Computed properties of Ba3SrTaNbSe9 (P3m1)

This crystal was modelled from Ba3SrNb2O9 (P-3m1) by replacing 50% of the Nb by Ta in an ordered pattern, then replacing O by Se.

How was it computed?
PBEsol: plane-wave DFT (VASP), gave the structure
MACE-MPA-0: machine-learned potential, relaxed for itself
r2SCAN+rVV10: meta-GGA DFT (VASP), at the PBEsol geometry

Computing times, on virtual CPUs of a shared server
Method | k-points | One run
PBEsol (VASP) | 4×4×3 | 5 min on 2 CPUs
r2SCAN+rVV10 (VASP) | 4×4×3 | 7.9 min on 4 CPUs
MACE-MPA-0 | n/a | under 1 s on 1 CPU
One run is the wall time to compute the 15-atom cell from scratch, at fixed geometry with those k-points, plus any analysis of its bands, orbitals and charges, which differs between methods.

A machine-learned potential finds that this structure, once disturbed, distorts and gains at least 56 meV per atom.

Where are the atoms?
{"space_group": "P3m1 (No. 156)", "abc_angstrom": [7.169, 7.169, 10.277], "angles": [90, 90, 120], "sites": [["Se", "3d", 0.3295, 0.1647, 0.7109], ["Se", "3d", 0.1631, 0.3262, 0.2896], ["Se", "3d", 0.0006, 0.5003, 0.9996], ["Sr", "1a", 0, 0, 0.5029], ["Ta", "1c", 0.6667, 0.3333, 0.8346], ["Nb", "1b", 0.3333, 0.6667, 0.1729], ["Ba", "1a", 0, 0, 0.9921], ["Ba", "1c", 0.6667, 0.3333, 0.2408], ["Ba", "1b", 0.3333, 0.6667, 0.7565]]}

What does the calculation predict?
Band gap (eV): PBEsol gives 0.00, r2SCAN+rVV10 gives 0.25
Formation energy (eV/atom): PBEsol gives −1.300, MACE-MPA-0 gives −1.323
Volume per atom (Å³): PBEsol gives 30.49, MACE-MPA-0 gives 31.89

It has no band gap in PBEsol.

What is known of its stability?
At 0 K, MACE-MPA-0 finds it unstable, with imaginary vibration at the zone centre (down to 63i cm⁻¹).